CsBaClI2 (Pmmm)

This crystal was derived from CsPbClI2 (P21/m; itself made from CsPbI2Br by substitution) by replacing Pb by Ba.

How was it computed?
GPAW relaxed the cell in PBEsol, with GPAW's PBE PAW data sets, plane waves to 550 eV, Gaussian smearing of 0.02 eV. That geometry also served for the hybrid HSE06 (VASP) and revTPSS (VASP). A copy was also relaxed with the machine-learned potential PET-OMAD-S.

Computing times, on virtual CPUs of a shared server
Method | k-points | One run
PBEsol (GPAW) | 5×5×3 | 59 s on 2 CPUs
revTPSS (VASP) | 5×5×3 | not given
HSE06 (VASP) | 3×3×2 | not given
PET-OMAD-S | n/a | under 1 s on 1 CPU
One run is the wall time to compute the 5-atom cell from scratch, at fixed geometry with those k-points, plus any analysis of its bands, orbitals and charges, which differs between methods.

A machine-learned potential finds that this structure, once disturbed, distorts and gains at least 62 meV per atom. Spin-orbit coupling is left out of the properties listed below, though the crystal holds I. The formation energy's elemental references include the I2 molecule.

Where are the atoms?
The crystal is orthorhombic (Pmmm). Its primitive cell in POSCAR format:
CsBaClI2
1.0
-4.7794 0 -0.0908
0.1103 0 -5.8042
0 -8.7932 0
Cl I Cs Ba
1 2 1 1
Direct
0.5 0.5 0
0 0 0.2812
0 0 0.7188
0.5 0.5 0.5
0.5 0 0

Ba has 2 Cl at 2.90 and 4 I at 3.44 Å.

What does the calculation predict?
Property | Method and value
Band gap (eV) | PBEsol gives 3.46, HSE06 gives 4.54, revTPSS gives 3.76
Formation energy (eV/atom) | PBEsol gives −1.983, PET-OMAD-S gives −1.937
Volume per atom (Å³) | PBEsol gives 48.80, PET-OMAD-S gives 48.58
Harmonic-mean electron mass (m_e) | PBEsol gives 0.442

In PBEsol the gap is direct; the valence edge is mainly I p. PBE in the program Quantum ESPRESSO disagrees on the volume per atom, giving 52.34 Å³.

What is known of its stability?
At 0 K, PBEsol finds almost no stiffness against one strain.